Ba2CaHf3O9 (Cmmm)

This crystal was built from Ba2CaTi3O9 (Cmmm; itself made from BaTiO3 by substitution) by replacing Ti by Hf.

Method
PBEsol: plane-wave DFT, gave the structure
HSE06: hybrid DFT, at the PBEsol geometry
MACE-MPA-0: machine-learned potential, relaxed for itself
r2SCAN: meta-GGA DFT, at the PBEsol geometry

Computing times, on virtual CPUs of a shared Intel Xeon (Granite Rapids) server
Method | k-points | One run
PBEsol | 6×6×8 | 1.7 min on 1 CPU
r2SCAN | 6×6×8 | 4.1 min on 1 CPU
HSE06 | 3×3×4 | 3.5 min on 2 CPUs
MACE-MPA-0 | n/a | under 1 s on 1 CPU
One run is the wall time to compute the 15-atom cell from scratch, at fixed geometry with those k-points, plus any analysis of its bands, orbitals and charges, which differs between methods.

A machine-learned potential finds that this structure, once disturbed, distorts and gains at least 10 meV per atom.

Structure
data_Ba2CaHf3O9
_symmetry_space_group_name_H-M 'Cmmm'
_symmetry_Int_Tables_number 65
_cell_length_a 5.849
_cell_length_b 17.489
_cell_length_c 4.13
_cell_angle_alpha 90
_cell_angle_beta 90
_cell_angle_gamma 90
loop_
_atom_site_label
_atom_site_fract_x
_atom_site_fract_y
_atom_site_fract_z
O1 0.25 0.25 0
O2 0 0.3389 0.5
O3 0.2531 0.0817 0
O4 0 0 0.5
Ca1 0 0.5 0.5
Hf1 0 0.335 0
Hf2 0 0 0
Ba1 0 0.1656 0.5

Hf has 6 O at 2.05 to 2.09 Å.

Stability
At 0 K, MACE-MPA-0 finds it unstable, with imaginary vibration at the zone centre (down to 130i cm⁻¹).

Properties
Property | Method and value
Band gap (eV) | PBEsol gives 3.59, HSE06 gives 5.23, r2SCAN gives 4.24
Formation energy (eV/atom) | PBEsol gives −3.367, MACE-MPA-0 gives −3.484
Volume per atom (Å³) | PBEsol gives 14.08, MACE-MPA-0 gives 14.50
Harmonic-mean electron mass (m_e) | PBEsol gives 0.473, r2SCAN gives 0.492

In PBEsol the gap is indirect; the valence edge is mainly O p; the conduction edge is mainly Hf d.